Computed properties of H16As3PF4 (Cm)

H16As3PF4 was modelled from H4NF (P63mc) by replacing N by P, then replacing 75% of the P by As in an ordered pattern.

How was it computed?
PBE+D3(BJ): plane-wave DFT (our DFT code), gave the structure
HSE06@PBE: hybrid DFT (GPAW), at the PBE+D3(BJ) geometry
SevenNet-l3i5+D3(BJ): machine-learned potential, relaxed for itself

Computing times, on virtual CPUs of a shared Intel Xeon (Granite Rapids) server
Method | k-points | One run
PBE+D3(BJ) (our DFT code) | 4×4×4 | 2.9 min on 1 CPU
r2SCAN+D3(BJ)-ATM (our DFT code) | 4×4×4 | 2.2 min on 1 CPU
HSE06@PBE (GPAW) | 2×2×2 | not given
SevenNet-l3i5+D3(BJ) | n/a | under 1 s on 1 CPU
One run is the wall time to compute the 24-atom cell from scratch, at fixed geometry with those k-points, plus any analysis of its bands, orbitals and charges, which differs between methods.

The formation energy's elemental references include orthorhombic P.

Where are the atoms?
data_H16As3PF4
_symmetry_space_group_name_H-M 'Cm'
_symmetry_Int_Tables_number 8
_cell_length_a 22.007
_cell_length_b 5.904
_cell_length_c 10.33
_cell_angle_alpha 90
_cell_angle_beta 117.66
_cell_angle_gamma 90
loop_
_atom_site_label
_atom_site_fract_x
_atom_site_fract_y
_atom_site_fract_z
H1 0.0287 0 0.5677
H2 0.5308 0 0.0798
H3 0.0273 0.1902 0.7548
H4 0.0312 0.3197 0.2586
H5 0.9324 0 0.2623
H6 0.43 0 0.7696
H7 0.1805 0 0.8468
H8 0.6745 0 0.3405
H9 0.28 0.3098 0.055
H10 0.2787 0.1904 0.5443
H11 0.7804 0 0.2439
H12 0.2763 0 0.7302
As1 0.8207 0 0.1578
As2 0.3184 0 0.6482
As3 0.0683 0 0.7336
P1 0.5678 0 0.2351
F1 0.982 0 0.3079
F2 0.4797 0 0.8244
F3 0.2301 0 0.8964
F4 0.7246 0 0.3902

What does the calculation predict?
Method | Band gap (eV) | Formation energy (eV/atom) | Volume per atom (Å³) | Harmonic-mean electron mass (m_e)
PBE+D3(BJ) | 4.96 | −0.429 | 24.76 | 0.597
HSE06@PBE | 5.97 | n/a | n/a | n/a
SevenNet-l3i5+D3(BJ) | n/a | −0.328 | 21.12 | n/a

In PBE+D3(BJ) the gap is direct in this ordered cell.